Magnetic moments of Rb2NiC2O6 (Fdd2)

The starting structure is that of K2CuC2O6 (Fdd2), with Cu replaced by Ni, and K replaced by Rb.

Method
VASP relaxed the atoms and the lattice in PBE+U, with PBE PAW potentials (C, O, Ni_pv, Rb_sv), a 520 eV cutoff, Gaussian smearing of 0.05 eV, U = 6.2 eV on Ni d and 4×4×4 k-points along the computed cell's own vectors. r2SCAN was run once at that geometry, with no U, from the same starting spins. The spins are collinear and spin–orbit coupling is left out, so no moment has an orbital part. An atom's moment is the part within a sphere round it, so the atoms' moments needn't add up to the cell's. In a test, such moments on V to Ni lay typically 0.2 to 0.4 μB from measured ordered moments. In a test, a search of spin orders like the one below ended with antiparallel spins for three in four known antiferromagnets, and with parallel ones for seven in eight ferromagnets.

Computing times, on virtual CPUs of a shared Intel Xeon server
Method | k-points | Work | Runs | Total CPU time
PBE+U (VASP) | 4×4×4 | 1 cell of 22 atoms, relaxed | 8 | 5.3 h
r2SCAN (VASP) | 4×4×4 | 1 cell of 22 atoms, fixed geometry | 1 | 92 min
A total includes any relaxation, mostly from another method's geometry, and further runs for band edges, spin states, other properties or references, whose cells and meshes can differ.

A machine-learned potential finds that the relaxed structure, once disturbed, distorts and gains about 23 meV per atom or more. The PBE+U formation energy is against the pure elements, each relaxed by the same method but with no U on Ni. It includes the fitted corrections of Wang et al. (2021) that the Materials Project uses: −0.687 eV for each O and −2.541 eV for each Ni. In a test on known compounds, such values lay typically 0.05 eV per atom from measured enthalpies, and over 0.18 in one case of ten. It doesn't show whether the crystal is stable against other compounds.

Results
Property | Method and value
Net spin moment of the 22-atom cell | PBE+U gives 0.00 μB, r2SCAN gives 0.00 μB
Formation energy | PBE+U gives −1.890 eV/atom
Volume | PBE+U gives 16.49 Å³ per atom

In PBE+U the state given has antiparallel spins that cancel, and a gap at the computed k-points. Its spins started with sizes of 3 μB on Ni. The crystal was first relaxed from a start with parallel spins, and one other pattern of signs was then tried at that geometry. That lay 2 meV per atom of Ni below the first state, so it was relaxed in its turn and is the one given. The first had parallel spins, with a net moment of 4.00 μB for this cell. So small a difference leaves the true order open. The relaxation kept the symmetry of the atoms and their starting spins. Any distortions of under 0.02 Å were then averaged out.

Structure
The crystal is orthorhombic (Fdd2). Its 22-atom cell in JSON:
{"lattice_angstrom": [[0.0, 0.0, 6.6972], [-6.0299, 0.0, -3.3486], [0.0, -8.9831, -3.3486]], "species": ["C", "C", "C", "C", "O", "O", "O", "O", "O", "O", "O", "O", "O", "O", "O", "O", "Ni", "Ni", "Rb", "Rb", "Rb", "Rb"], "fractional": [[0.7543, 0.1682, 0.7449], [0.8413, 0.8318, 0.2551], [0.3361, 0.3318, 0.2449], [0.7594, 0.6682, 0.7551], [0.9625, 0.1689, 0.8064], [0.9873, 0.8311, 0.1936], [0.5437, 0.3311, 0.3064], [0.9062, 0.6689, 0.6936], [0.6978, 0.2195, 0.6019], [0.8763, 0.7805, 0.3981], [0.2282, 0.2805, 0.1019], [0.8459, 0.7195, 0.8981], [0.6078, 0.1127, 0.818], [0.677, 0.8873, 0.182], [0.245, 0.3873, 0.318], [0.5397, 0.6127, 0.682], [0.9835, 0.0, 0.0], [0.7335, 0.5, 0.5], [0.1856, 0.1542, 0.6039], [0.4275, 0.8458, 0.3961], [0.7814, 0.3458, 0.1039], [0.3317, 0.6542, 0.8961]]}

Spin moments in μB, in the same order of atoms:
PBE+U: 0.00 0.00 0.00 0.00 0.03 0.03 −0.03 −0.03 −0.04 −0.04 0.04 0.04 0.00 0.00 0.00 0.00 1.78 −1.78 0.00 0.00 0.00 0.00
r2SCAN: 0.00 0.00 0.00 0.00 0.04 0.04 −0.04 −0.04 −0.07 −0.07 0.07 0.07 −0.01 −0.01 0.01 0.01 1.65 −1.65 0.00 0.00 0.00 0.00